TiW2MoS2Se6 (Pmm2)

This crystal was built from W3MoS2Se6 (Pmm2; itself made from WSe2 by substitution) by replacing 33.3% of the W by Ti in an ordered pattern.

r2SCAN+D3(BJ): meta-GGA DFT (our DFT code), gave the structure
rVV10: plane-wave DFT (our DFT code), relaxed for itself
revTPSS: meta-GGA DFT (VASP), at the r2SCAN+D3(BJ) geometry

Computing times, on virtual CPUs of a shared AMD EPYC server
Method | k-points | One run
r2SCAN+D3(BJ) (our DFT code) | 10×3×6 | 2.5 min on 1 CPU
rVV10 (our DFT code) | 10×3×6 | 2 min on 1 CPU
revTPSS (VASP) | 10×3×6 | not given
SCAN+rVV10 (VASP) | 10×3×6 | not given
HSEsol (VASP) | 5×2×3 | not given
HSE06+D3(BJ) (VASP) | 5×2×3 | not given
One run is the wall time to compute the 12-atom cell from scratch, at fixed geometry with those k-points, plus any analysis of its bands, orbitals and charges, which differs between methods.

The formation energy's elemental references include the S8 molecule. The density of states is a broadened average over interpolated bands, and can be 20% or more from the value at the Fermi level itself.

data_TiW2MoS2Se6
_symmetry_space_group_name_H-M 'Pmm2'
_symmetry_Int_Tables_number 25
_cell_length_a 3.299
_cell_length_b 12.694
_cell_length_c 5.756
_cell_angle_alpha 90
_cell_angle_beta 90
_cell_angle_gamma 90
loop_
_atom_site_label
_atom_site_fract_x
_atom_site_fract_y
_atom_site_fract_z
S1 0 0.3784 0.6686
Se1 0.5 0.1306 0.833
Se2 0.5 0.3732 0.1693
Se3 0 0.1304 0.3335
Mo1 0 0.5 0.3482
Ti1 0.5 0.5 0.811
W1 0 0 0.6664
W2 0.5 0 0.1658

Method | Formation energy (eV/atom) | Volume per atom (Å³) | Bulk modulus (GPa) | Density of states within 0.4 eV of E_F (states/eV per atom)
r2SCAN+D3(BJ) | −0.834 | 20.08 | n/a | 0.32
rVV10 | −0.686 | 20.90 | 50 | 0.40
revTPSS | n/a | n/a | n/a | 0.37

It has no band gap in r2SCAN+D3(BJ). The tight-binding model GFN1-xTB disagrees on the volume per atom, giving 18.49 Å³.

At 0 K, r2SCAN+D3(BJ) finds no imaginary vibration at the zone centre. Its r2SCAN+D3(BJ) energy of mixing from W3MoS2Se6 and Ti3MoS2Se6 in the Pmm2 structure is +21 meV/atom.